Relaxed structures: K2SnWF12

In K2SnWF12, every Sn atom was replaced by Ge, Hf or Pb. Each began in the structure of K2SnWF12, and the atoms and the lattice relaxed within its symmetry.

K2SnWF12 (Cmmm), relaxed in LDA (GPAW):
{"group": "Cmmm", "cell": {"a": 7.185, "b": 7.55, "c": 9.148}, "sites": [["F", "4g", 0.2279, 0.5, 0], ["F", "4j", 0, 0.2429, 0.5], ["F", "8n", 0, 0.1795, 0.1548], ["F", "8o", 0.1832, 0, 0.3627], ["K", "4l", 0, 0.5, 0.2013], ["Sn", "2a", 0, 0, 0], ["W", "2d", 0, 0, 0.5]]}

K2GeWF12 (Cmmm), held on the lattice of K2SnWF12, relaxed in LDA (GPAW):
{"group": "Cmmm", "cell": {"a": 7.185, "b": 7.55, "c": 9.148}, "sites": [["F", "4g", 0.2482, 0.5, 0], ["F", "4j", 0, 0.2429, 0.5], ["F", "8n", 0, 0.1689, 0.1407], ["F", "8o", 0.1827, 0, 0.3621], ["Ge", "2a", 0, 0, 0], ["K", "4l", 0, 0.5, 0.1879], ["W", "2d", 0, 0, 0.5]]}
